Relaxed structures: MnFe2Al

In MnFe2Al, one Mn atom in 8 was replaced by Co, Ni or Mo. All runs used one cell of 32 atoms, in which the atoms and the lattice relaxed.

MnFe2Al (Fm-3m), spin-polarized, not the ground state, relaxed in PBEsol:
{"group": "Fm-3m", "cell": {"a": 5.6}, "sites": [["Al", "4b", 0, 0, 0.5], ["Fe", "8c", 0.25, 0.25, 0.25], ["Mn", "4a", 0, 0, 0]]}

Co substituting for Mn in MnFe2Al (Fm-3m), 1 in 8, spin-polarized, not the ground state, relaxed in PBEsol:
{"group": "Fm-3m", "cell": {"a": 11.188}, "sites": [["Al", "8c", 0.25, 0.25, 0.25], ["Al", "24e", 0, 0, 0.2496], ["Co", "4a", 0, 0, 0], ["Fe", "32f", 0.1246, 0.1246, 0.1246], ["Fe", "32f", 0.1249, 0.1249, 0.3751], ["Mn", "4b", 0, 0, 0.5], ["Mn", "24d", 0, 0.25, 0.25]]}

Co substituting for Mn in MnFe2Al (Fm-3m), 1 in 8, spin-polarized, not the ground state, relaxed in r2SCAN (doubtful):
{"group": "Fm-3m", "cell": {"a": 11.673}, "sites": [["Al", "8c", 0.25, 0.25, 0.25], ["Al", "24e", 0, 0, 0.2547], ["Co", "4a", 0, 0, 0], ["Fe", "32f", 0.1223, 0.1223, 0.1223], ["Fe", "32f", 0.1261, 0.1261, 0.3739], ["Mn", "4b", 0, 0, 0.5], ["Mn", "24d", 0, 0.25, 0.25]]}

Ni substituting for Mn in MnFe2Al (Fm-3m), 1 in 8, spin-polarized, not the ground state, relaxed in PBEsol:
{"group": "Fm-3m", "cell": {"a": 11.193}, "sites": [["Al", "8c", 0.25, 0.25, 0.25], ["Al", "24e", 0, 0, 0.2495], ["Fe", "32f", 0.1248, 0.1248, 0.3752], ["Fe", "32f", 0.125, 0.125, 0.125], ["Mn", "4b", 0, 0, 0.5], ["Mn", "24d", 0, 0.25, 0.25], ["Ni", "4a", 0, 0, 0]]}

Ni substituting for Mn in MnFe2Al (Fm-3m), 1 in 8, spin-polarized, not the ground state, relaxed in r2SCAN (doubtful):
{"group": "Fm-3m", "cell": {"a": 11.673}, "sites": [["Al", "8c", 0.25, 0.25, 0.25], ["Al", "24e", 0, 0, 0.2547], ["Fe", "32f", 0.1227, 0.1227, 0.1227], ["Fe", "32f", 0.1261, 0.1261, 0.3739], ["Mn", "4b", 0, 0, 0.5], ["Mn", "24d", 0, 0.25, 0.25], ["Ni", "4a", 0, 0, 0]]}

Mo substituting for Mn in MnFe2Al (Fm-3m), 1 in 8, spin-polarized, not the ground state, relaxed in PBEsol:
{"group": "Fm-3m", "cell": {"a": 11.249}, "sites": [["Al", "8c", 0.25, 0.25, 0.25], ["Al", "24e", 0, 0, 0.2526], ["Fe", "32f", 0.1254, 0.1254, 0.3746], ["Fe", "32f", 0.126, 0.126, 0.126], ["Mn", "4b", 0, 0, 0.5], ["Mn", "24d", 0, 0.25, 0.25], ["Mo", "4a", 0, 0, 0]]}

Mo substituting for Mn in MnFe2Al (Fm-3m), 1 in 8, spin-polarized, not the ground state, relaxed in r2SCAN (doubtful):
{"group": "Fm-3m", "cell": {"a": 11.704}, "sites": [["Al", "8c", 0.25, 0.25, 0.25], ["Al", "24e", 0, 0, 0.2509], ["Fe", "32f", 0.1245, 0.1245, 0.1245], ["Fe", "32f", 0.1247, 0.1247, 0.3753], ["Mn", "4b", 0, 0, 0.5], ["Mn", "24d", 0, 0.25, 0.25], ["Mo", "4a", 0, 0, 0]]}
